Relaxed structures from a DFT study of interstitial Li in Ga2O3 (R-3c)

They can include metastable forms, forms that only their symmetry keeps from distorting, and reference structures, such as a clean host or a free molecule. Many lattices were held, and may come from another functional.

A supercell with the defect (32 Ga, 1 Li and 48 O atoms, charge +1), relaxed in r2SCAN:
81
Lattice="-4.9964 -8.6539 0 -9.9927 0 0 -4.9964 -2.8846 -8.9768" pbc="T T T"
Ga -14.987 -8.67 -8.663
Ga -10.008 -8.647 -8.662
Ga -12.49 -4.327 -8.685
Ga -7.48 -4.317 -8.662
O -14.002 -10.103 -7.855
O -9.001 -10.082 -7.868
O -11.74 -8.783 -7.854
O -14.248 -7.079 -7.867
O -11.494 -5.777 -7.865
O -14.243 -4.463 -7.864
O -9.226 -4.469 -7.867
O -11.734 -2.737 -7.865
O -6.734 -2.745 -7.854
O -16.747 -8.708 -7.843
O -9.163 -7.101 -7.843
O -6.566 -5.822 -7.844
Ga -12.496 -7.214 -7.042
Ga -9.987 -2.888 -7.042
Ga -4.996 -2.878 -7.042
Ga -7.494 -7.212 -6.755
Ga -17.481 -10.092 -6.451
Ga -14.996 -5.766 -6.451
Ga -9.992 -5.778 -6.451
Ga -12.491 -10.096 -6.428
O -13.247 -5.914 -5.65
O -10.741 -4.191 -5.65
O -15.742 -10.212 -5.626
O -10.746 -10.227 -5.612
O -13.253 -8.524 -5.612
O -10.964 -7.223 -5.625
O -5.771 -4.204 -5.626
O -13.486 -2.88 -5.649
O -8.478 -2.888 -5.611
O -8.238 -8.555 -5.537
O -15.955 -7.185 -5.535
O -8.284 -5.9 -5.536
Ga -12.491 -4.328 -4.922
Ga -14.98 -8.661 -4.764
Ga -10.002 -8.659 -4.764
Ga -7.494 -4.316 -4.764
Ga -12.492 -7.222 -4.212
Ga -9.983 -2.879 -4.212
Ga -5.005 -2.878 -4.212
Ga -7.494 -7.211 -4.054
O -11.507 -8.65 -3.365
O -14.214 -7.335 -3.35
O -11.702 -5.638 -3.44
O -4.03 -4.354 -3.441
O -9.021 -4.315 -3.351
O -11.747 -2.984 -3.439
O -6.733 -3.015 -3.364
O -9.239 -1.312 -3.364
O -6.5 -8.659 -3.327
O -9.245 -7.348 -3.326
O -6.739 -5.624 -3.326
O -4.243 -1.326 -3.35
Ga -9.994 -5.761 -2.525
Ga -4.989 -5.773 -2.525
Ga -7.494 -1.442 -2.548
Ga -2.505 -1.446 -2.525
Ga -12.491 -4.326 -2.221
Ga -14.989 -8.661 -1.934
Ga -9.998 -8.651 -1.934
Ga -7.489 -4.324 -1.934
O -13.251 -8.793 -1.122
O -8.251 -8.802 -1.111
O -10.759 -7.069 -1.109
O -5.742 -7.076 -1.112
O -8.491 -5.762 -1.11
O -13.419 -5.717 -1.132
O -5.737 -4.459 -1.109
O -10.823 -4.438 -1.133
O -8.245 -2.756 -1.122
O -3.238 -2.831 -1.133
O -10.984 -1.456 -1.108
O -5.983 -1.436 -1.12
Ga -12.505 -7.222 -0.314
Ga -7.495 -7.212 -0.291
Ga -9.977 -2.892 -0.314
Ga -4.998 -2.869 -0.313
Li -2.498 -4.327 0

A supercell with the defect (64 Ga, 1 Li and 96 O atoms, charge +1), relaxed in r2SCAN:
161
Lattice="9.9927 -5.7693 -4.4884 0 11.5386 -4.4884 9.9927 5.7693 4.4884" pbc="T T T"
O 10.73 4.188 -7.86
O 8.255 5.897 -7.853
O 10.974 7.21 -7.854
Ga 9.993 5.772 -7.024
Ga 10.004 2.89 -6.439
Ga 7.494 7.206 -6.436
Ga 12.491 7.209 -6.436
O 9.232 -1.561 -5.613
O 11.74 2.757 -5.616
O 9.226 4.448 -5.613
O 6.509 5.766 -5.615
O 11.51 5.764 -5.613
O 9.235 7.076 -5.609
O 14.244 7.076 -5.607
O 6.733 8.779 -5.611
O 11.739 8.78 -5.606
O 4.006 10.095 -5.606
O 9.011 10.082 -5.614
O 9.028 1.468 -5.545
O 6.705 2.758 -5.545
Ga 10.006 -0.007 -4.767
Ga 7.494 4.342 -4.767
Ga 12.498 4.326 -4.785
Ga 9.997 8.647 -4.783
Ga 4.991 8.654 -4.784
Ga 14.985 8.663 -4.799
Ga 9.99 -2.889 -4.193
Ga 12.499 1.443 -4.194
Ga 4.992 5.776 -4.194
Ga 9.998 5.769 -4.193
Ga 14.98 5.77 -4.179
Ga 2.492 10.097 -4.192
Ga 7.496 10.081 -4.21
Ga 12.493 10.09 -4.191
Ga 17.492 10.104 -4.178
Ga 7.495 1.443 -4.066
O 8.249 -3.022 -3.371
O 13.25 -3.019 -3.362
O 10.753 -1.318 -3.366
O 13.479 -0.003 -3.368
O 10.764 1.306 -3.363
O 13.255 3.018 -3.371
O 5.978 4.342 -3.363
O 10.984 4.328 -3.371
O 15.983 4.335 -3.37
O 3.25 5.643 -3.371
O 8.256 5.645 -3.366
O 13.25 5.642 -3.365
O 18.23 5.713 -3.359
O 5.754 7.347 -3.368
O 10.753 7.34 -3.366
O 15.819 7.318 -3.359
O 13.492 8.64 -3.371
O 18.414 8.604 -3.359
O 3.48 8.66 -3.364
O 8.48 8.657 -3.362
O 5.763 9.975 -3.364
O 10.756 9.961 -3.361
O 15.748 9.953 -3.37
O 3.249 11.666 -3.361
O 8.284 11.665 -3.432
O 13.245 11.664 -3.364
O 8.485 -0.011 -3.341
O 5.741 1.312 -3.341
O 8.259 3.027 -3.341
Ga 7.485 -1.462 -2.546
Ga 12.496 -1.446 -2.541
Ga 4.985 2.903 -2.546
Ga 10.014 2.886 -2.546
Ga 14.991 2.884 -2.54
Ga 2.498 7.214 -2.54
Ga 7.495 7.217 -2.541
Ga 12.489 7.21 -2.536
Ga 4.986 11.533 -2.538
Ga 10.003 11.531 -2.537
Ga 14.987 11.537 -2.54
Ga 17.487 7.212 -2.274
Ga 7.495 12.981 -2.214
Ga 14.987 0.001 -1.953
Ga 17.486 4.315 -1.951
Ga 4.996 8.651 -1.953
Ga 14.979 8.661 -1.951
Ga 12.493 12.982 -1.953
Ga 4.975 -0.001 -1.943
Ga 10.005 -0.018 -1.942
Ga 2.493 4.33 -1.948
Ga 7.504 4.347 -1.942
Ga 12.496 4.33 -1.948
Ga 9.995 8.655 -1.948
O 14.009 -1.441 -1.123
O 16.726 -0.152 -1.117
O 1.734 -0.134 -1.117
O 6.731 -0.142 -1.147
O 11.738 -0.136 -1.118
O 4.225 1.578 -1.126
O 9.249 1.573 -1.147
O 14.231 1.57 -1.123
O 19.222 1.574 -1.125
O 1.51 2.887 -1.121
O 6.504 2.896 -1.147
O 11.514 2.884 -1.122
O 16.503 2.877 -1.128
O 4.236 4.203 -1.122
O 9.247 4.206 -1.126
O 14.235 4.196 -1.127
O 1.739 5.903 -1.127
O 6.74 5.907 -1.118
O 11.738 5.902 -1.121
O 16.742 5.871 -1.057
O 4.016 7.213 -1.123
O 9.01 7.219 -1.117
O 14.018 7.208 -1.125
O 6.735 8.526 -1.124
O 11.737 8.528 -1.125
O 4.259 10.235 -1.117
O 9.234 10.24 -1.118
O 14.225 10.231 -1.128
O 6.568 11.589 -1.129
O 11.49 11.552 -1.117
O 9.163 12.874 -1.129
O 14.229 12.852 -1.123
O 6.752 14.479 -1.129
O 11.732 14.55 -1.123
O 8.999 15.858 -1.118
Ga 7.495 1.442 -0.422
Ga 2.49 1.442 -0.294
Ga 12.493 1.437 -0.296
Ga 17.483 1.437 -0.297
Ga 4.999 5.774 -0.296
Ga 9.997 5.776 -0.294
Ga 14.977 5.761 -0.279
Ga 7.49 10.088 -0.31
Ga 12.489 10.103 -0.297
Ga 10.002 14.423 -0.31
Li 7.495 12.981 0
Ga 4.983 2.891 0.279
Ga 10.006 2.893 0.279
Ga 14.985 2.878 0.294
Ga 7.499 7.217 0.297
Ga 12.489 7.217 0.296
Ga 9.997 11.53 0.31
O 5.961 1.417 1.057
O 10.964 1.445 1.125
O 15.972 1.435 1.117
O 8.24 2.783 1.057
O 13.244 2.752 1.121
O 5.757 4.445 1.125
O 15.735 4.448 1.125
O 10.747 4.458 1.126
O 8.479 5.777 1.128
O 13.468 5.77 1.122
O 5.76 7.08 1.125
O 10.751 7.084 1.123
O 8.255 8.806 1.117
O 13.244 8.79 1.118
O 10.973 10.095 1.124
O 10.738 13.116 1.118
Ga 12.486 4.324 1.948
Ga 7.496 4.339 1.951
Ga 9.995 8.652 1.953
Ga 9.991 5.77 2.541

A supercell with the defect (32 Ga, 1 Li and 48 O atoms, charge +1), relaxed in HSE06:
81
Lattice="-4.9859 -8.6358 0 -9.9717 0 0 -4.9859 -2.8786 -8.9693" pbc="T T T"
Ga -14.956 -8.652 -8.65
Ga -9.986 -8.628 -8.65
Ga -12.464 -4.317 -8.676
Ga -7.465 -4.308 -8.65
O -8.985 -10.062 -7.862
O -14.217 -7.066 -7.861
O -11.473 -5.764 -7.86
O -14.211 -4.451 -7.859
O -9.206 -4.458 -7.861
O -11.708 -2.734 -7.859
O -13.975 -10.081 -7.848
O -11.714 -8.762 -7.847
O -16.71 -8.688 -7.838
O -9.143 -7.088 -7.837
O -6.554 -5.809 -7.838
O -6.719 -2.742 -7.847
Ga -12.47 -7.198 -7.041
Ga -9.967 -2.882 -7.041
Ga -4.985 -2.873 -7.041
Ga -7.479 -7.197 -6.749
Ga -17.444 -10.072 -6.443
Ga -12.465 -10.075 -6.417
Ga -14.964 -5.754 -6.444
Ga -9.971 -5.765 -6.443
O -15.711 -10.189 -5.621
O -10.724 -10.204 -5.607
O -13.225 -8.507 -5.607
O -10.938 -7.207 -5.62
O -13.22 -5.899 -5.646
O -10.72 -4.185 -5.646
O -5.759 -4.198 -5.621
O -13.454 -2.875 -5.645
O -8.458 -2.882 -5.606
O -8.222 -8.537 -5.535
O -15.92 -7.171 -5.534
O -8.266 -5.886 -5.534
Ga -12.465 -4.319 -4.926
Ga -14.949 -8.643 -4.765
Ga -9.982 -8.64 -4.765
Ga -7.477 -4.307 -4.765
Ga -12.466 -7.207 -4.204
Ga -9.961 -2.874 -4.204
Ga -4.994 -2.871 -4.204
Ga -7.478 -7.195 -4.044
O -11.485 -8.632 -3.363
O -11.677 -5.629 -3.435
O -4.023 -4.343 -3.436
O -11.721 -2.977 -3.434
O -6.718 -3.007 -3.363
O -9.219 -1.31 -3.362
O -6.489 -8.64 -3.324
O -14.184 -7.317 -3.348
O -9.223 -7.33 -3.323
O -6.723 -5.616 -3.323
O -9.005 -4.307 -3.349
O -4.232 -1.325 -3.348
Ga -7.479 -1.439 -2.552
Ga -4.979 -5.76 -2.526
Ga -9.972 -5.749 -2.526
Ga -2.499 -1.443 -2.526
Ga -12.465 -4.317 -2.221
Ga -14.958 -8.642 -1.929
Ga -9.976 -8.633 -1.929
Ga -7.473 -4.316 -1.929
O -13.224 -8.772 -1.123
O -8.235 -8.78 -1.11
O -10.737 -7.057 -1.108
O -5.732 -7.063 -1.11
O -8.47 -5.751 -1.11
O -13.389 -5.706 -1.131
O -10.8 -4.427 -1.132
O -5.726 -4.448 -1.108
O -8.229 -2.753 -1.123
O -3.233 -2.826 -1.132
O -10.959 -1.453 -1.107
O -5.968 -1.433 -1.121
Ga -12.478 -7.206 -0.32
Ga -7.479 -7.197 -0.293
Ga -9.957 -2.886 -0.319
Ga -4.987 -2.863 -0.319
Li -2.493 -4.318 0

A supercell with the defect (32 Ga, 1 Li and 48 O atoms, charge +1), relaxed in PBEsol:
81
Lattice="-5.0039 -8.667 0 -10.0078 0 0 -5.0039 -2.889 -8.9679" pbc="T T T"
Ga -12.509 -4.333 -8.669
Ga -15.012 -8.683 -8.645
Ga -10.022 -8.658 -8.644
Ga -7.49 -4.324 -8.643
O -9.012 -10.097 -7.862
O -14.272 -7.088 -7.86
O -11.51 -5.786 -7.859
O -14.265 -4.47 -7.858
O -9.24 -4.478 -7.86
O -11.753 -2.739 -7.858
O -14.02 -10.118 -7.848
O -11.759 -8.798 -7.846
O -16.773 -8.722 -7.834
O -9.178 -7.109 -7.833
O -6.574 -5.831 -7.834
O -6.746 -2.747 -7.846
Ga -12.516 -7.225 -7.045
Ga -10.002 -2.892 -7.045
Ga -5.003 -2.882 -7.045
Ga -7.506 -7.224 -6.741
Ga -17.505 -10.108 -6.439
Ga -12.509 -10.112 -6.412
Ga -15.02 -5.774 -6.439
Ga -10.007 -5.788 -6.439
O -15.763 -10.23 -5.622
O -10.76 -10.244 -5.608
O -13.273 -8.535 -5.607
O -10.983 -7.235 -5.62
O -13.266 -5.926 -5.647
O -10.755 -4.196 -5.647
O -5.779 -4.208 -5.622
O -13.508 -2.883 -5.645
O -8.492 -2.893 -5.606
O -8.248 -8.569 -5.526
O -15.979 -7.193 -5.524
O -8.298 -5.911 -5.525
Ga -12.51 -4.335 -4.936
Ga -15.003 -8.674 -4.767
Ga -10.018 -8.672 -4.767
Ga -7.504 -4.323 -4.767
Ga -12.511 -7.233 -4.201
Ga -9.997 -2.884 -4.201
Ga -5.012 -2.882 -4.201
Ga -7.505 -7.221 -4.032
O -11.523 -8.663 -3.362
O -11.718 -5.645 -3.443
O -4.036 -4.363 -3.444
O -11.767 -2.987 -3.441
O -6.743 -3.021 -3.361
O -9.255 -1.312 -3.36
O -6.507 -8.673 -3.323
O -9.26 -7.36 -3.321
O -14.236 -7.348 -3.346
O -6.749 -5.63 -3.321
O -9.033 -4.321 -3.348
O -4.252 -1.326 -3.346
Ga -7.506 -1.444 -2.556
Ga -10.008 -5.768 -2.529
Ga -4.995 -5.782 -2.529
Ga -2.51 -1.449 -2.529
Ga -12.51 -4.332 -2.227
Ga -15.012 -8.674 -1.923
Ga -10.013 -8.664 -1.923
Ga -7.499 -4.331 -1.923
O -13.269 -8.809 -1.122
O -8.262 -8.817 -1.11
O -10.775 -7.078 -1.108
O -5.75 -7.086 -1.11
O -8.505 -5.77 -1.109
O -13.441 -5.725 -1.133
O -5.743 -4.468 -1.108
O -10.837 -4.447 -1.135
O -8.257 -2.758 -1.122
O -3.242 -2.834 -1.134
O -11.003 -1.459 -1.106
O -5.995 -1.438 -1.12
Ga -12.525 -7.232 -0.325
Ga -7.506 -7.223 -0.298
Ga -9.993 -2.898 -0.324
Ga -5.004 -2.873 -0.323
Li -2.502 -4.333 0
